Relaxed structures: Ta3Sn

In Ta3Sn, a fraction x of the Sn atoms was replaced by In. Every composition used one cell of 8 atoms with 2 of these sites, and the atoms and the lattice relaxed.

Ta3Sn (Pm-3n), relaxed in vdW-DF3-opt2 (Quantum ESPRESSO):
{"group": "Pm-3n", "cell": {"a": 5.282}, "sites": [["Sn", "2a", 0, 0, 0], ["Ta", "6c", 0, 0.5, 0.25]]}

Ta3Sn (Pm-3n), relaxed in optB88-vdW (VASP):
{"group": "Pm-3n", "cell": {"a": 5.318}, "sites": [["Sn", "2a", 0, 0, 0], ["Ta", "6c", 0, 0.5, 0.25]]}

Ta6InSn (Pm-3), relaxed in r2SCAN (our DFT code):
{"group": "Pm-3", "cell": {"a": 5.297}, "sites": [["In", "1a", 0, 0, 0], ["Sn", "1b", 0.5, 0.5, 0.5], ["Ta", "6f", 0, 0.5, 0.2504]]}

Ta6InSn (Pm-3), relaxed in PBEsol (our DFT code):
{"group": "Pm-3", "cell": {"a": 5.263}, "sites": [["In", "1a", 0, 0, 0], ["Sn", "1b", 0.5, 0.5, 0.5], ["Ta", "6f", 0, 0.5, 0.2505]]}

Ta6InSn (Pm-3), relaxed in vdW-DF3-opt2 (Quantum ESPRESSO):
{"group": "Pm-3", "cell": {"a": 5.283}, "sites": [["In", "1a", 0, 0, 0], ["Sn", "1b", 0.5, 0.5, 0.5], ["Ta", "6f", 0, 0.5, 0.2504]]}

Ta6InSn (Pm-3), relaxed in optB88-vdW (VASP):
{"group": "Pm-3", "cell": {"a": 5.319}, "sites": [["In", "1a", 0, 0, 0], ["Sn", "1b", 0.5, 0.5, 0.5], ["Ta", "6f", 0, 0.5, 0.2504]]}

Ta3In (Pm-3n), relaxed in PBEsol (our DFT code):
{"group": "Pm-3n", "cell": {"a": 5.263}, "sites": [["In", "2a", 0, 0, 0], ["Ta", "6c", 0, 0.5, 0.25]]}

Ta3In (Pm-3n), relaxed in vdW-DF3-opt2 (Quantum ESPRESSO):
{"group": "Pm-3n", "cell": {"a": 5.281}, "sites": [["In", "2a", 0, 0, 0], ["Ta", "6c", 0, 0.5, 0.25]]}

Ta3In (Pm-3n), relaxed in optB88-vdW (VASP):
{"group": "Pm-3n", "cell": {"a": 5.318}, "sites": [["In", "2a", 0, 0, 0], ["Ta", "6c", 0, 0.5, 0.25]]}
